Ca3Ag (P-6m2)

This crystal was modelled from Ca3Mg (P-6m2) by replacing Mg by Ag.

r2SCAN: meta-GGA DFT (our DFT code), gave the structure
HSE06: hybrid DFT (our DFT code), relaxed for itself

Computing times, on virtual CPUs of a shared AMD EPYC server
Method | k-points | One run
r2SCAN (our DFT code) | 11×11×3 | 41 s on 1 CPU
r2SCAN (VASP) | 11×11×3 | not given
r2SCAN+D3(BJ) (VASP) | 11×11×3 | not given
HSE06 (our DFT code) | 9×9×3 | 63 s on 4 CPUs
One run is the wall time to compute the 4-atom cell from scratch, at fixed geometry with those k-points, plus any analysis of its bands, orbitals and charges, which differs between methods.

A machine-learned potential finds that this structure, once disturbed, distorts and gains at least 22 meV per atom. The plasma energy is the unscreened one, from the bands' slopes on the Fermi surface, which was sampled on a fine grid of its own, and not on the k-mesh. It is not the plasmon's energy, which is shifted by transitions between bands. Among metals that have been measured, Drude fits to optical data mostly come within 10% of such values for simple and noble metals. They are up to about 40% lower for transition metals and their compounds, and lower still for strongly correlated ones. The mean over directions is a root mean square. The product ρλ of resistivity and mean free path follows from the Fermi surface alone, which was sampled on a fine grid of its own, and not on the k-mesh. It assumes one mean free path λ for all electrons, and gives neither ρ nor λ by itself. The smaller it is, the less resistivity a thin film's or wire's surfaces add. As a guide to real films it is rough: among metals that have been measured, fits to resistivity against thickness match it for some, and are larger for most, at times tenfold. The mean over directions is a harmonic one. HSE06 tends to make a metal's bands too wide and its moments too large, so a GGA is often nearer to measurement.

Property | Method and value
Formation energy (eV/atom) | r2SCAN gives −0.059, HSE06 gives −0.047
Volume per atom (Å³) | r2SCAN gives 36.13, HSE06 gives 37.17
Drude plasma energy (mean over directions), in eV | r2SCAN gives 3.92
Resistivity times mean free path, ρλ (mean over directions), in 10⁻¹⁶ Ω m² | r2SCAN gives 19.4

It has no band gap in r2SCAN. It has none in HSE06 either. LDA in the program GPAW disagrees on the volume per atom, giving 32.51 Å³. Local-orbital PBEsol in the program SIESTA disagrees on the volume per atom, giving 33.49 Å³.

At 0 K, PBEsol in our DFT code finds no imaginary vibration at the zone centre, though the machine-learned potential MACE-MPA-0 finds a vibration that is very soft or unstable.

The crystal is hexagonal (P-6m2). Its primitive cell in extended XYZ format, in Å:
4
Lattice="3.9828 0 0 -1.9914 3.4492 0 0 0 10.5196" pbc="T T T"
Ag 0 0 5.26
Ca 0 0 0
Ca 0 2.299 3.235
Ca 0 2.299 7.285